Relaxed structures: Sn2Si5C6Ge

In Sn2Si5C6Ge, one C atom in 18 (site 4 of 6) was replaced by B or N. All runs used one cell of 42 atoms, in which the atoms and the lattice relaxed.

Sn2Si5C6Ge (started in R3m), relaxed in PBEsol (doubtful: it relaxed to a cell whose proportions differ from the given one's by over 8%):
{"group": "Cm", "cell": {"a": 5.695, "b": 3.288, "c": 19.618, "beta": 95.55}, "sites": [["C", "2a", 0.0761, 0.5, 0.7283], ["C", "2a", 0.1485, 0, 0.4455], ["C", "2a", 0.2123, 0.5, 0.1369], ["C", "2a", 0.2844, 0, 0.8533], ["C", "2a", 0.3572, 0.5, 0.5714], ["C", "2a", 0.493, 0.5, 0.9792], ["Ge", "2a", 0.4317, 0, 0.2954], ["Si", "2a", 0.1077, 0.5, 0.823], ["Si", "2a", 0.1812, 0, 0.5434], ["Si", "2a", 0.2435, 0.5, 0.2306], ["Si", "2a", 0.3166, 0, 0.9498], ["Si", "2a", 0.4726, 0, 0.4178], ["Sn", "2a", 0.0304, 0, 0.0912], ["Sn", "2a", 0.3948, 0.5, 0.6842]]}

Sn2Si5C6Ge (R3m), relaxed in HSEsol:
{"group": "R3m", "cell": {"a": 3.274, "c": 58.174}, "sites": [["C", "3a", 0, 0, 0.0066], ["C", "3a", 0, 0, 0.1427], ["C", "3a", 0, 0, 0.2877], ["C", "3a", 0, 0, 0.4239], ["C", "3a", 0, 0, 0.7154], ["C", "3a", 0, 0, 0.8514], ["Ge", "3a", 0, 0, 0.5683], ["Si", "3a", 0, 0, 0.2563], ["Si", "3a", 0, 0, 0.3922], ["Si", "3a", 0, 0, 0.5274], ["Si", "3a", 0, 0, 0.6832], ["Si", "3a", 0, 0, 0.8188], ["Sn", "3a", 0, 0, 0.1051], ["Sn", "3a", 0, 0, 0.9693]]}

B substituting for C (site 4 of 6) in Sn2Si5C6Ge (R3m), 1 in 18, relaxed in r2SCAN:
42
Lattice="-4.9723 -2.8708 0 -4.9723 2.8708 0 1.6574 -0.9569 -19.542" pbc="T T T"
C -4.971 -0.956 -19.161
C -1.657 -0.958 -19.161
C -3.316 1.914 -19.165
Si -6.631 -0.001 -18.568
Si -3.315 0.002 -18.568
Si 0.002 -0.001 -18.568
C -6.632 -0.002 -16.702
C -3.315 0.003 -16.702
C 0.002 -0.001 -16.702
Si -3.315 -1.908 -16.082
Si -4.978 0.954 -16.082
Si -1.652 0.954 -16.082
C -3.315 -1.904 -14.254
C -4.981 0.952 -14.254
C -1.649 0.952 -14.253
Sn -4.972 -0.957 -13.369
Sn -1.657 -0.957 -13.369
Sn -3.315 1.914 -13.383
B -3.315 1.914 -11.164
C -4.972 -0.957 -11.14
C -1.658 -0.957 -11.14
Si -6.599 0.018 -10.626
Si -3.315 -0.035 -10.626
Si -0.031 0.018 -10.626
C -6.612 0.011 -8.657
C -3.315 -0.021 -8.657
C -0.018 0.011 -8.658
Si -3.315 -1.919 -8.144
Si -4.968 0.96 -8.144
Si -1.662 0.959 -8.144
Ge -3.315 -1.924 -5.734
Ge -4.964 0.962 -5.734
Ge -1.666 0.962 -5.734
Si -4.972 -0.956 -4.521
Si -1.658 -0.957 -4.521
Si -3.314 1.914 -4.5
C -4.972 -0.956 -2.687
C -1.658 -0.957 -2.687
C -3.314 1.914 -2.671
Sn -6.627 0.001 -1.803
Sn -3.315 -0.003 -1.803
Sn -0.002 0.001 -1.805

B substituting for C (site 4 of 6) in Sn2Si5C6Ge (R3m), 1 in 18, relaxed in PBEsol (doubtful: it relaxed to a cell whose proportions differ from the given one's by over 8%):
42
Lattice="-4.9561 -2.8613 -0.0002 -4.9562 2.8614 -0.0004 1.6508 -0.9531 -19.5474" pbc="T T T"
C -4.956 -0.953 -19.156
C -1.653 -0.955 -19.156
C -3.306 1.909 -19.161
Si -6.611 0 -18.569
Si -3.305 0.002 -18.569
Si 0.001 -0.001 -18.569
C -6.612 -0.002 -16.7
C -3.305 0.004 -16.7
C 0.002 -0.001 -16.7
Si -3.305 -1.901 -16.087
Si -4.962 0.951 -16.087
Si -1.647 0.951 -16.087
C -3.305 -1.897 -14.255
C -4.966 0.949 -14.256
C -1.644 0.949 -14.255
Sn -4.957 -0.953 -13.37
Sn -1.653 -0.953 -13.37
Sn -3.305 1.908 -13.386
B -3.305 1.908 -11.171
C -4.957 -0.953 -11.149
C -1.653 -0.953 -11.148
Si -6.577 0.019 -10.64
Si -3.305 -0.037 -10.639
Si -0.033 0.019 -10.639
C -6.591 0.011 -8.671
C -3.305 -0.021 -8.671
C -0.02 0.011 -8.671
Si -3.305 -1.914 -8.169
Si -4.951 0.958 -8.169
Si -1.659 0.958 -8.169
Ge -3.305 -1.92 -5.754
Ge -4.945 0.961 -5.754
Ge -1.662 0.96 -5.754
Si -4.956 -0.953 -4.512
Si -1.653 -0.954 -4.512
Si -3.303 1.907 -4.486
C -4.956 -0.953 -2.678
C -1.652 -0.954 -2.678
C -3.303 1.907 -2.657
Sn -6.605 0.002 -1.787
Sn -3.304 -0.004 -1.787
Sn -0.003 0.002 -1.79

B substituting for C (site 4 of 6) in Sn2Si5C6Ge (R3m), 1 in 18, relaxed in HSE06:
42
Lattice="-4.9579 -2.8625 0 -4.9578 2.8624 0 1.6527 -0.9542 -19.5086" pbc="T T T"
C -4.957 -0.954 -19.127
C -1.653 -0.955 -19.127
C -3.306 1.909 -19.131
Si -6.612 -0.001 -18.534
Si -3.305 0.002 -18.534
Si 0.002 -0.001 -18.534
C -6.613 -0.002 -16.67
C -3.305 0.003 -16.67
C 0.002 -0.001 -16.671
Si -3.305 -1.902 -16.054
Si -4.963 0.951 -16.054
Si -1.647 0.951 -16.054
C -3.305 -1.897 -14.226
C -4.967 0.949 -14.226
C -1.643 0.949 -14.226
Sn -3.305 1.908 -13.366
Sn -4.958 -0.954 -13.348
Sn -1.653 -0.954 -13.348
B -3.305 1.908 -11.153
C -4.958 -0.954 -11.13
C -1.653 -0.954 -11.13
Si -6.578 0.018 -10.615
Si -3.305 -0.037 -10.615
Si -0.032 0.019 -10.615
C -6.592 0.011 -8.65
C -3.305 -0.022 -8.65
C -0.019 0.011 -8.65
Si -3.305 -1.914 -8.145
Si -4.953 0.957 -8.145
Si -1.658 0.957 -8.145
Ge -3.306 -1.919 -5.729
Ge -4.949 0.96 -5.729
Ge -1.661 0.959 -5.729
Si -4.958 -0.953 -4.501
Si -1.653 -0.955 -4.501
Si -3.305 1.908 -4.48
C -4.958 -0.954 -2.668
C -1.653 -0.954 -2.668
C -3.305 1.908 -2.652
Sn -6.608 0.001 -1.792
Sn -3.305 -0.003 -1.792
Sn -0.002 0.001 -1.795

B substituting for C (site 4 of 6) in Sn2Si5C6Ge (R3m), 1 in 18, relaxed in HSEsol:
42
Lattice="-4.9338 -2.8486 0 -4.9337 2.8485 0 1.6447 -0.9496 -19.4187" pbc="T T T"
C -1.644 -0.951 -19.041
C -4.933 -0.949 -19.041
C -3.29 1.899 -19.045
Si -6.58 -0.001 -18.45
Si -3.289 0.002 -18.45
Si 0.002 -0.001 -18.45
C -6.581 -0.002 -16.593
C -3.289 0.003 -16.593
C 0.003 -0.001 -16.593
Si -3.289 -1.893 -15.98
Si -4.939 0.946 -15.98
Si -1.639 0.946 -15.979
C -3.289 -1.888 -14.157
C -4.943 0.944 -14.157
C -1.635 0.944 -14.157
Sn -4.934 -0.95 -13.283
Sn -1.644 -0.95 -13.283
Sn -3.289 1.899 -13.303
C -4.934 -0.95 -11.079
C -1.645 -0.95 -11.079
B -3.289 1.899 -11.102
Si -6.546 0.019 -10.566
Si -3.289 -0.038 -10.566
Si -0.032 0.019 -10.566
C -6.56 0.011 -8.608
C -3.289 -0.022 -8.608
C -0.019 0.011 -8.609
Si -3.289 -1.906 -8.107
Si -4.928 0.953 -8.107
Si -1.65 0.953 -8.107
Ge -3.29 -1.91 -5.706
Ge -4.924 0.956 -5.706
Ge -1.653 0.955 -5.706
Si -4.934 -0.949 -4.482
Si -1.645 -0.95 -4.482
Si -3.288 1.899 -4.46
C -4.934 -0.949 -2.655
C -1.645 -0.95 -2.655
C -3.289 1.899 -2.638
Sn -6.576 0.001 -1.783
Sn -3.289 -0.003 -1.783
Sn -0.003 0.002 -1.786

N substituting for C (site 4 of 6) in Sn2Si5C6Ge (R3m), 1 in 18, relaxed in r2SCAN:
42
Lattice="-4.9524 -2.8597 0.0003 -4.952 2.859 0.0007 1.6526 -0.9541 -19.4664" pbc="T T T"
C -4.95 -0.954 -19.068
C -1.649 -0.954 -19.068
C -3.3 1.905 -19.068
Si -6.601 -0.001 -18.497
Si -3.3 -0.002 -18.497
Si 0.001 -0.001 -18.498
C -6.601 -0.002 -16.609
C -3.3 -0.001 -16.61
C 0.002 -0.001 -16.61
Si -3.3 -1.91 -16.022
Si -4.948 0.953 -16.022
Si -1.651 0.953 -16.022
C -3.3 -1.904 -14.167
C -4.953 0.951 -14.167
C -1.646 0.951 -14.167
Sn -4.951 -0.954 -13.315
Sn -1.65 -0.954 -13.316
Sn -3.3 1.905 -13.339
C -4.951 -0.954 -11.114
C -1.649 -0.954 -11.115
N -3.3 1.905 -11.085
Si -6.573 0.015 -10.553
Si -3.3 -0.034 -10.553
Si -0.027 0.015 -10.553
C -6.606 -0.004 -8.667
C -3.3 0.005 -8.668
C 0.006 -0.004 -8.668
Si -3.3 -1.908 -8.119
Si -4.95 0.953 -8.118
Si -1.651 0.953 -8.118
Ge -3.301 -1.908 -5.736
Ge -4.95 0.953 -5.736
Ge -1.652 0.954 -5.736
Si -4.952 -0.954 -4.514
Si -1.65 -0.953 -4.515
Si -3.301 1.906 -4.509
C -4.952 -0.953 -2.683
C -1.651 -0.953 -2.683
C -3.301 1.906 -2.677
Sn -6.602 0 -1.797
Sn -3.302 -0.001 -1.798
Sn -0.001 0 -1.798

N substituting for C (site 4 of 6) in Sn2Si5C6Ge (R3m), 1 in 18, relaxed in PBEsol (doubtful: it relaxed to a cell whose proportions differ from the given one's by over 8%):
42
Lattice="-4.9332 -2.8484 0.0002 -4.933 2.848 0.0003 1.6453 -0.9499 -19.4872" pbc="T T T"
C -4.932 -0.95 -19.077
C -1.643 -0.95 -19.078
C -3.288 1.898 -19.077
Si -6.576 -0.001 -18.511
Si -3.288 -0.001 -18.512
Si 0.001 0 -18.512
C -6.576 -0.001 -16.622
C -3.288 -0.001 -16.622
C 0.001 0 -16.622
Si -3.288 -1.902 -16.043
Si -4.93 0.95 -16.042
Si -1.646 0.95 -16.043
C -3.288 -1.896 -14.185
C -4.936 0.947 -14.184
C -1.64 0.947 -14.185
Sn -3.288 1.898 -13.355
Sn -4.933 -0.95 -13.329
Sn -1.644 -0.95 -13.329
C -4.933 -0.95 -11.134
C -1.644 -0.95 -11.134
N -3.289 1.899 -11.101
Si -6.553 0.014 -10.575
Si -3.289 -0.028 -10.575
Si -0.024 0.014 -10.575
C -6.583 -0.004 -8.688
C -3.288 0.006 -8.688
C 0.006 -0.003 -8.688
Si -3.288 -1.899 -8.149
Si -4.933 0.949 -8.149
Si -1.644 0.949 -8.149
Ge -3.288 -1.9 -5.761
Ge -4.932 0.949 -5.761
Ge -1.645 0.95 -5.761
Si -4.933 -0.95 -4.503
Si -1.644 -0.95 -4.503
Si -3.289 1.899 -4.498
C -4.933 -0.95 -2.672
C -1.644 -0.95 -2.672
C -3.288 1.898 -2.666
Sn -6.577 0 -1.78
Sn -3.289 -0.001 -1.78
Sn 0 0 -1.78

N substituting for C (site 4 of 6) in Sn2Si5C6Ge (R3m), 1 in 18, relaxed in HSE06:
42
Lattice="-4.9345 -2.8495 0.0005 -4.9341 2.8487 0.0011 1.6477 -0.9513 -19.4383" pbc="T T T"
C -4.932 -0.951 -19.037
C -1.642 -0.951 -19.038
C -3.287 1.898 -19.037
Si -6.576 -0.002 -18.465
Si -3.287 -0.002 -18.466
Si 0.002 -0.001 -18.466
C -6.576 -0.002 -16.58
C -3.287 -0.002 -16.581
C 0.002 -0.001 -16.581
Si -3.287 -1.904 -15.998
Si -4.93 0.949 -15.997
Si -1.645 0.949 -15.998
C -3.288 -1.899 -14.143
C -4.934 0.947 -14.142
C -1.64 0.947 -14.143
Sn -4.932 -0.951 -13.299
Sn -1.643 -0.951 -13.299
Sn -3.287 1.898 -13.324
C -4.932 -0.952 -11.11
C -1.643 -0.951 -11.11
N -3.287 1.898 -11.084
Si -6.55 0.014 -10.546
Si -3.287 -0.033 -10.547
Si -0.024 0.014 -10.547
C -6.582 -0.005 -8.665
C -3.287 0.004 -8.666
C 0.007 -0.004 -8.666
Si -3.287 -1.902 -8.122
Si -4.931 0.949 -8.122
Si -1.644 0.949 -8.122
Ge -3.289 -1.901 -5.735
Ge -4.932 0.95 -5.734
Ge -1.646 0.95 -5.735
Si -4.934 -0.951 -4.492
Si -1.644 -0.95 -4.492
Si -3.289 1.899 -4.487
C -4.934 -0.95 -2.662
C -1.645 -0.95 -2.662
C -3.289 1.899 -2.656
Sn -6.579 0 -1.784
Sn -3.29 -0.001 -1.785
Sn -0.001 0 -1.785
